Relaxed structures: Cs2ClBr

One point defect at a time was put into strained Cs2ClBr: Cl vacancy; Br vacancy; Cl interstitial. The perfect cell has 32 atoms. Its lattice was held, and the atoms relaxed.

Cs2ClBr (P4/mmm), under +1.2% of biaxial strain in the (001) plane, relaxed in PBEsol (Quantum ESPRESSO):
{"group": "P4/mmm", "cell": {"a": 4.203, "c": 8.262}, "sites": [["Br", "1c", 0.5, 0.5, 0], ["Cl", "1d", 0.5, 0.5, 0.5], ["Cs", "2g", 0, 0, 0.2587]]}

A neutral Cl vacancy in Cs2ClBr (P4/mmm), under +1.2% of biaxial strain in the (001) plane, 32-atom cell, spin-polarized, relaxed in PBEsol (Quantum ESPRESSO):
{"group": "I4/mmm", "cell": {"a": 11.887, "c": 16.524}, "sites": [["Br", "4d", 0, 0.5, 0.25], ["Br", "4e", 0, 0, 0.2487], ["Br", "8f", 0.25, 0.25, 0.25], ["Cl", "2b", 0, 0, 0.5], ["Cl", "4c", 0, 0.5, 0], ["Cl", "8h", 0.2494, 0.2494, 0.5], ["Cs", "16n", 0, 0.2491, 0.3794], ["Cs", "16n", 0, 0.2533, 0.1217]]}

A neutral Br vacancy in Cs2ClBr (P4/mmm), under +1.2% of biaxial strain in the (001) plane, 32-atom cell, spin-polarized, relaxed in PBEsol (Quantum ESPRESSO):
{"group": "I4/mmm", "cell": {"a": 11.887, "c": 16.524}, "sites": [["Br", "2b", 0, 0, 0.5], ["Br", "4c", 0, 0.5, 0], ["Br", "8h", 0.2493, 0.2493, 0], ["Cl", "4d", 0, 0.5, 0.25], ["Cl", "4e", 0, 0, 0.2494], ["Cl", "8f", 0.25, 0.25, 0.25], ["Cs", "16n", 0, 0.2499, 0.3708], ["Cs", "16n", 0, 0.2508, 0.1299]]}

A neutral Cl interstitial in Cs2ClBr (P4/mmm), under +1.2% of biaxial strain in the (001) plane, 32-atom cell, spin-polarized, relaxed in PBEsol (Quantum ESPRESSO):
{"group": "Fmm2", "cell": {"a": 16.524, "b": 16.811, "c": 16.811}, "sites": [["Br", "8c", 0, 0.1198, 0.623], ["Br", "8c", 0, 0.1245, 0.8744], ["Br", "8c", 0, 0.1246, 0.3718], ["Br", "8c", 0, 0.1671, 0.1231], ["Cl", "4a", 0, 0, 0.1229], ["Cl", "16e", 0.2498, 0.1244, 0.623], ["Cl", "16e", 0.2499, 0.1256, 0.373], ["Cs", "8d", 0.1272, 0, 0.4993], ["Cs", "8d", 0.1273, 0, 0.7466], ["Cs", "8d", 0.1383, 0, 0.2563], ["Cs", "8d", 0.1385, 0, 0.9896], ["Cs", "16e", 0.1326, 0.2446, 0.7514], ["Cs", "16e", 0.1326, 0.2446, 0.4948]]}
